Relaxed structures: HfW2TiO8

Biaxial strain was applied to HfW2TiO8 in the (010) plane. Positive strain is tensile. Indices refer to the conventional cell of the ordered crystal (Pmmm). The atoms and the rest of the lattice relaxed, so that the only stress is the imposed one.

HfW2TiO8 (Pmmm), unstable to distortion according to a learned potential, relaxed in r2SCAN (VASP):
{"group": "Pmmm", "cell": {"a": 2.959, "b": 6.705, "c": 6.914}, "sites": [["Hf", "1b", 0.5, 0, 0], ["O", "2m", 0, 0.206, 0], ["O", "2n", 0, 0.2951, 0.5], ["O", "2s", 0.5, 0, 0.2976], ["O", "2t", 0.5, 0.5, 0.2054], ["Ti", "1h", 0.5, 0.5, 0.5], ["W", "1c", 0, 0, 0.5], ["W", "1e", 0, 0.5, 0]]}

HfW2TiO8 (Pmmm), -0.8% biaxial strain in the (010) plane, relaxed in r2SCAN (VASP):
{"group": "Pmmm", "cell": {"a": 2.935, "b": 6.728, "c": 6.86}, "sites": [["Hf", "1b", 0.5, 0, 0], ["O", "2m", 0, 0.2071, 0], ["O", "2n", 0, 0.2943, 0.5], ["O", "2s", 0.5, 0, 0.2969], ["O", "2t", 0.5, 0.5, 0.2068], ["Ti", "1h", 0.5, 0.5, 0.5], ["W", "1c", 0, 0, 0.5], ["W", "1e", 0, 0.5, 0]]}

HfW2TiO8 (Pmmm), -0.8% biaxial strain in the (010) plane, relaxed in PBE (VASP):
{"group": "Pmmm", "cell": {"a": 2.941, "b": 6.788, "c": 6.929}, "sites": [["Hf", "1b", 0.5, 0, 0], ["O", "2m", 0, 0.208, 0], ["O", "2n", 0, 0.2935, 0.5], ["O", "2s", 0.5, 0, 0.297], ["O", "2t", 0.5, 0.5, 0.2062], ["Ti", "1h", 0.5, 0.5, 0.5], ["W", "1c", 0, 0, 0.5], ["W", "1e", 0, 0.5, 0]]}

HfW2TiO8 (Pmmm), -1.6% biaxial strain in the (010) plane, relaxed in r2SCAN (VASP):
{"group": "Pmmm", "cell": {"a": 2.911, "b": 6.751, "c": 6.805}, "sites": [["Hf", "1b", 0.5, 0, 0], ["O", "2m", 0, 0.2083, 0], ["O", "2n", 0, 0.2934, 0.5], ["O", "2s", 0.5, 0, 0.2964], ["O", "2t", 0.5, 0.5, 0.208], ["Ti", "1h", 0.5, 0.5, 0.5], ["W", "1c", 0, 0, 0.5], ["W", "1e", 0, 0.5, 0]]}

HfW2TiO8 (Pmmm), -1.6% biaxial strain in the (010) plane, relaxed in PBE (VASP):
{"group": "Pmmm", "cell": {"a": 2.918, "b": 6.81, "c": 6.873}, "sites": [["Hf", "1b", 0.5, 0, 0], ["O", "2m", 0, 0.2091, 0], ["O", "2n", 0, 0.2926, 0.5], ["O", "2s", 0.5, 0, 0.2964], ["O", "2t", 0.5, 0.5, 0.2076], ["Ti", "1h", 0.5, 0.5, 0.5], ["W", "1c", 0, 0, 0.5], ["W", "1e", 0, 0.5, 0]]}

HfW2TiO8 (Pmmm), -2.4% biaxial strain in the (010) plane, relaxed in r2SCAN (VASP):
{"group": "Pmmm", "cell": {"a": 2.887, "b": 6.75, "c": 6.774}, "sites": [["Hf", "1b", 0.5, 0, 0], ["O", "2o", 0.5, 0.2958, 0], ["O", "2p", 0.5, 0.2091, 0.5], ["O", "2q", 0, 0, 0.2095], ["O", "2r", 0, 0.5, 0.2924], ["Ti", "1h", 0.5, 0.5, 0.5], ["W", "1c", 0, 0, 0.5], ["W", "1e", 0, 0.5, 0]]}

HfW2TiO8 (Pmmm), -2.4% biaxial strain in the (010) plane, relaxed in PBE (VASP):
{"group": "Pmmm", "cell": {"a": 2.894, "b": 6.817, "c": 6.833}, "sites": [["Hf", "1b", 0.5, 0, 0], ["O", "2o", 0.5, 0.2959, 0], ["O", "2p", 0.5, 0.2087, 0.5], ["O", "2q", 0, 0, 0.2105], ["O", "2r", 0, 0.5, 0.2916], ["Ti", "1h", 0.5, 0.5, 0.5], ["W", "1c", 0, 0, 0.5], ["W", "1e", 0, 0.5, 0]]}

HfW2TiO8 (Pmmm), -2.4% biaxial strain in the (010) plane, other dimensions held, relaxed in r2SCAN (VASP):
{"group": "Pmmm", "cell": {"a": 2.887, "b": 6.706, "c": 6.75}, "sites": [["Hf", "1b", 0.5, 0, 0], ["O", "2m", 0, 0.209, 0], ["O", "2n", 0, 0.2937, 0.5], ["O", "2s", 0.5, 0, 0.2958], ["O", "2t", 0.5, 0.5, 0.2092], ["Ti", "1h", 0.5, 0.5, 0.5], ["W", "1c", 0, 0, 0.5], ["W", "1e", 0, 0.5, 0]]}

HfW2TiO8 (Pmmm), -2.4% biaxial strain in the (010) plane, other dimensions held, relaxed in PBE (VASP):
{"group": "Pmmm", "cell": {"a": 2.894, "b": 6.766, "c": 6.817}, "sites": [["Hf", "1b", 0.5, 0, 0], ["O", "2m", 0, 0.2099, 0], ["O", "2n", 0, 0.2928, 0.5], ["O", "2s", 0.5, 0, 0.2957], ["O", "2t", 0.5, 0.5, 0.2088], ["Ti", "1h", 0.5, 0.5, 0.5], ["W", "1c", 0, 0, 0.5], ["W", "1e", 0, 0.5, 0]]}
